Relaxed structures: ZrN

The amount of P in ZrN was varied, by putting it in place of one N atom in cells of 32, 16 and 8 atoms. In each cell the atoms and the lattice relaxed.

P substituting for N in ZrN (Fm-3m), 6.25% P, relaxed in PBE (Quantum ESPRESSO):
{"group": "Im-3m", "cell": {"a": 9.288}, "sites": [["N", "6b", 0, 0, 0.5], ["N", "24h", 0, 0.2517, 0.2517], ["P", "2a", 0, 0, 0], ["Zr", "8c", 0.25, 0.25, 0.25], ["Zr", "12d", 0, 0.25, 0.5], ["Zr", "12e", 0, 0, 0.2643]]}

P substituting for N in ZrN (Fm-3m), 12.5% P, relaxed in PBE (Quantum ESPRESSO):
{"group": "Fm-3m", "cell": {"a": 9.391}, "sites": [["N", "4a", 0, 0, 0], ["N", "24d", 0, 0.25, 0.25], ["P", "4b", 0, 0, 0.5], ["Zr", "8c", 0.25, 0.25, 0.25], ["Zr", "24e", 0, 0, 0.2354]]}

P substituting for N in ZrN (Fm-3m), 25% P, relaxed in PBE (Quantum ESPRESSO):
{"group": "Pm-3m", "cell": {"a": 4.8}, "sites": [["N", "3d", 0, 0, 0.5], ["P", "1b", 0.5, 0.5, 0.5], ["Zr", "1a", 0, 0, 0], ["Zr", "3c", 0, 0.5, 0.5]]}
